Relaxed structures: TaNbAsP

The amount of Si in TaNbAsP was varied, by putting it in place of one P atom in cells of 36 and 20 atoms. In each cell the atoms and the lattice relaxed.

Si substituting for P in TaNbAsP (Imm2), 11.1% Si, relaxed in PBEsol (VASP):
{"group": "Imm2", "cell": {"a": 10.123, "b": 10.165, "c": 11.452}, "sites": [["As", "2b", 0, 0.5, 0.0829], ["As", "4c", 0.1666, 0, 0.5845], ["As", "4d", 0, 0.1659, 0.0818], ["As", "8e", 0.1659, 0.3333, 0.5826], ["Nb", "2a", 0, 0, 0.2543], ["Nb", "4c", 0.1661, 0.5, 0.7548], ["Nb", "4d", 0, 0.3331, 0.2549], ["Nb", "8e", 0.1696, 0.1689, 0.7543], ["P", "4c", 0.1668, 0.5, 0.3323], ["P", "4d", 0, 0.3318, 0.8324], ["P", "8e", 0.166, 0.1656, 0.3327], ["Si", "2a", 0, 0, 0.8307], ["Ta", "2b", 0, 0.5, 0.4945], ["Ta", "4c", 0.1685, 0, 0.9965], ["Ta", "4d", 0, 0.1659, 0.4956], ["Ta", "8e", 0.1667, 0.3333, 0.9953]]}

Si substituting for P in TaNbAsP (Imm2), 20% Si, relaxed in PBEsol (VASP):
20
Lattice="-6.7693 3.3885 0 -3.3847 -6.777 0 -5.077 -1.6943 5.7252" pbc="T T T"
As -10.156 -3.4 0.935
As -6.767 0.011 0.935
As -3.385 0 0.941
As -6.758 -3.382 0.967
As -3.396 -3.395 0.967
Nb -10.154 -5.083 2.921
Nb -6.8 -5.109 2.912
Nb -10.122 -1.716 2.916
Nb -6.801 -1.672 2.916
Nb -3.354 -1.668 2.912
P -8.467 -6.801 3.806
P -11.84 -3.364 3.806
P -8.453 -3.4 3.811
Si -5.077 -3.389 3.784
P -8.47 0.011 3.811
Ta -10.155 -6.778 5.667
Ta -13.539 -3.389 5.67
Ta -10.153 -3.387 5.667
Ta -6.786 -3.394 5.685
Ta -10.137 0.006 5.685
